Relaxed structures: BaSrAl8

In BaSrAl8, every Sr atom was replaced by Ca or Eu. Each began in the structure of BaSrAl8, and the atoms and the lattice relaxed within its symmetry.

BaCaAl8 (Cmmm), held on the lattice of BaSrAl8, relaxed in PBE (VASP):
{"group": "Cmmm", "cell": {"a": 6.385, "b": 11.282, "c": 6.413}, "sites": [["Al", "4i", 0, 0.3828, 0], ["Al", "4j", 0, 0.1167, 0.5], ["Al", "8m", 0.25, 0.25, 0.2532], ["Ba", "2a", 0, 0, 0], ["Ca", "2c", 0, 0.5, 0.5]]}
